Tetragonal Ca2FeTaO6 from first principles

This crystal was modelled from Ba2FeTaO6 (P4/mmm; itself made from BaTiO3 by substitution) by replacing Ba by Ca.

Method
PBE: plane-wave DFT (VASP), gave the structure
PET-OMat-S: machine-learned potential, relaxed for itself

Computing times, on virtual CPUs of a shared server
Method | k-points | One run
PBE (VASP) | 8×8×4 | 4.2 min on 6 CPUs
PET-OMat-S | n/a | under 1 s on 1 CPU
One run is the wall time to compute the 10-atom cell from scratch, at fixed geometry with those k-points, plus any analysis of its bands, orbitals and charges, which differs between methods.

A machine-learned potential finds that this structure, once disturbed, distorts and gains at least 74 meV per atom. The density of states is a broadened average over interpolated bands, and can be 20% or more from the value at the Fermi level itself. PBE often misses the gap of magnetic compounds like this one. The spins were started parallel, and another order may lie lower. A review of the runs doubts the density of states, as the average over energy may be far from the value at the Fermi level itself, and can even change the other way.

Structure
The crystal is tetragonal (P4/mmm). Its primitive cell in extended XYZ format, in Å:
10
Lattice="3.9167 0 0 0 3.9167 0 0 0 8.0172" pbc="T T T"
O 0 0 2.033
O 1.958 0 0
O 0 1.958 0
O 0 0 5.985
O 1.958 0 4.009
O 0 1.958 4.009
Fe 0 0 0
Ca 1.958 1.958 1.654
Ca 1.958 1.958 6.363
Ta 0 0 4.009

Properties
Property | Method and value
Formation energy (eV/atom) | PBE gives −2.535
Spin moment per atom (μB) | PBE gives 0.35
Volume per atom (Å³) | PBE gives 12.30, PET-OMat-S gives 12.55
Density of states at E_F (states/eV per atom) | PBE gives 0.29

It has no band gap in PBE, and the states at the Fermi level are mainly Fe d.

Experiment
A sample of this composition has been made, with a cell that fits Pnma (Dutta et al., 2011).

Stability
At 0 K, PET-OMat-S finds it unstable against strain.